Relaxed structures: Ir

Hydrostatic pressure was applied to Ir. The atoms and the lattice relaxed at each pressure.

Ir (Fm-3m), relaxed in PBE (CP2K):
{"group": "Fm-3m", "cell": {"a": 3.86}, "sites": [["Ir", "4a", 0, 0, 0]]}

Ir (Fm-3m), at 5 GPa, relaxed in r2SCAN (VASP):
{"group": "Fm-3m", "cell": {"a": 3.836}, "sites": [["Ir", "4a", 0, 0, 0]]}

Ir (Fm-3m), at 5 GPa, relaxed in MS2 (GPAW):
{"group": "Fm-3m", "cell": {"a": 3.803}, "sites": [["Ir", "4a", 0, 0, 0]]}

Ir (Fm-3m), at 10 GPa, relaxed in r2SCAN (VASP):
{"group": "Fm-3m", "cell": {"a": 3.821}, "sites": [["Ir", "4a", 0, 0, 0]]}

Ir (Fm-3m), at 10 GPa, relaxed in MS2 (GPAW):
{"group": "Fm-3m", "cell": {"a": 3.789}, "sites": [["Ir", "4a", 0, 0, 0]]}

Ir (Fm-3m), at 20 GPa, relaxed in r2SCAN (VASP):
{"group": "Fm-3m", "cell": {"a": 3.793}, "sites": [["Ir", "4a", 0, 0, 0]]}

Ir (Fm-3m), at 20 GPa, relaxed in PBEsol (GPAW):
{"group": "Fm-3m", "cell": {"a": 3.771}, "sites": [["Ir", "4a", 0, 0, 0]]}

Ir (Fm-3m), at 20 GPa, relaxed in MS2 (GPAW):
{"group": "Fm-3m", "cell": {"a": 3.762}, "sites": [["Ir", "4a", 0, 0, 0]]}

Ir (Fm-3m), at 20 GPa, relaxed in PBE (CP2K):
{"group": "Fm-3m", "cell": {"a": 3.797}, "sites": [["Ir", "4a", 0, 0, 0]]}
